Relaxed structures: KSnF3

In KSnF3, a fraction x of the Sn atoms was replaced by Pb. Every composition used one cell of 10 atoms with 2 of these sites, and the atoms and the lattice relaxed.

KSnF3 (P21/m), relaxed in LDA (CP2K):
{"group": "P2_1/m", "cell": {"a": 4.286, "b": 5.661, "c": 7.427, "beta": 90.65}, "sites": [["F", "2e", 0.2434, 0.75, 0.2], ["F", "4f", 0.2545, 0.0006, 0.6798], ["K", "2e", 0.2469, 0.25, 0.3792], ["Sn", "2e", 0.2586, 0.25, 0.8744]]}

K2SnPbF6 (Pm), unstable to distortion according to a learned potential, relaxed in PBEsol (our DFT code) (doubtful: two programs disagree under PBEsol):
{"group": "Pm", "cell": {"a": 4.446, "b": 5.879, "c": 7.851, "beta": 90.47}, "sites": [["F", "1a", 0.7542, 0, 0.7973], ["F", "1b", 0.2454, 0.5, 0.1878], ["F", "2c", 0.2523, 0.253, 0.6719], ["F", "2c", 0.7475, 0.256, 0.3214], ["K", "1a", 0.2485, 0, 0.3946], ["K", "1b", 0.7516, 0.5, 0.6246], ["Pb", "1a", 0.2554, 0, 0.8717], ["Sn", "1b", 0.7452, 0.5, 0.1375]]}

K2SnPbF6 (Pm), unstable to distortion according to a learned potential, relaxed in LDA (CP2K):
{"group": "Pm", "cell": {"a": 4.368, "b": 5.648, "c": 7.424, "beta": 90.95}, "sites": [["F", "1a", 0.7607, 0, 0.8052], ["F", "1b", 0.2396, 0.5, 0.1857], ["F", "2c", 0.257, 0.2569, 0.6762], ["F", "2c", 0.7425, 0.2497, 0.3176], ["K", "1a", 0.2445, 0, 0.3901], ["K", "1b", 0.7552, 0.5, 0.6234], ["Pb", "1a", 0.2628, 0, 0.8835], ["Sn", "1b", 0.7381, 0.5, 0.1243]]}

KPbF3 (Pmmn), unstable to distortion according to a learned potential, relaxed in PBEsol (our DFT code) (doubtful: two programs disagree under PBEsol):
{"group": "Pmmn", "origin": 2, "cell": {"a": 4.596, "b": 5.848, "c": 7.803}, "sites": [["F", "2b", 0.25, 0.75, 0.1692], ["F", "4e", 0.25, 0.5023, 0.6744], ["K", "2a", 0.25, 0.25, 0.3892], ["Pb", "2a", 0.25, 0.25, 0.8761]]}

KPbF3 (Pmmn), unstable to distortion according to a learned potential, relaxed in LDA (CP2K):
{"group": "Pmmn", "origin": 2, "cell": {"a": 4.471, "b": 5.625, "c": 7.34}, "sites": [["F", "2b", 0.25, 0.75, 0.1692], ["F", "4e", 0.25, 0.5077, 0.6818], ["K", "2a", 0.25, 0.25, 0.3879], ["Pb", "2a", 0.25, 0.25, 0.8912]]}
